Fe2CoPt3Ni2 (Fmm2)

Fe2CoPt3Ni2 was derived from FePt2Ni (Pmm2; itself made from RuIr by substitution) by replacing 25% of the Pt by Co in an ordered pattern.

We optimised the atoms and lattice with plane-wave PBEsol in VASP, keeping the symmetry. For comparison we relaxed it with the machine-learned potential PET-OMat-S.

Computing times, on virtual CPUs of a shared server
Method | k-points | One run
PBEsol (VASP) | 8×8×8 | 2.5 min on 8 CPUs
PET-OMat-S | n/a | under 1 s on 1 CPU
One run is the wall time to compute the 8-atom cell from scratch, at fixed geometry with those k-points, plus any analysis of its bands, orbitals and charges, which differs between methods.

The density of states is a broadened average over interpolated bands, and can be 20% or more from the value at the Fermi level itself. The spins were started parallel, and another order may lie lower.

Formation energy (eV/atom): PBEsol gives −0.081, PET-OMat-S gives −0.098
Spin moment per atom (μB): PBEsol gives 1.19
Volume per atom (Å³): PBEsol gives 12.62, PET-OMat-S gives 13.15
Bulk modulus (GPa): PET-OMat-S gives 184
Density of states within 0.4 eV of E_F (states/eV per atom): PBEsol gives 0.95

It has no band gap in PBEsol, and the states at the Fermi level are mainly Ni d, Pt d and Fe d.

At 0 K, PET-OMat-S finds no imaginary vibration in a supercell of 64 atoms.

The crystal is orthorhombic (Fmm2). Its primitive cell in fractional coordinates:
a, b, c = 4.948, 4.948, 5.275 Å; α, β, γ = 105.55°, 105.55°, 115.37°
Fe 0.2493 0.7493 0.4987
Fe 0.7493 0.2493 0.4987
Ni 0.2478 0.7553 0.0031
Ni 0.7553 0.2478 0.0031
Co 0.1651 0.1651 0.3301
Pt 0.6651 0.6651 0.3302
Pt 0.1684 0.1684 0.8348
Pt 0.6664 0.6664 0.8348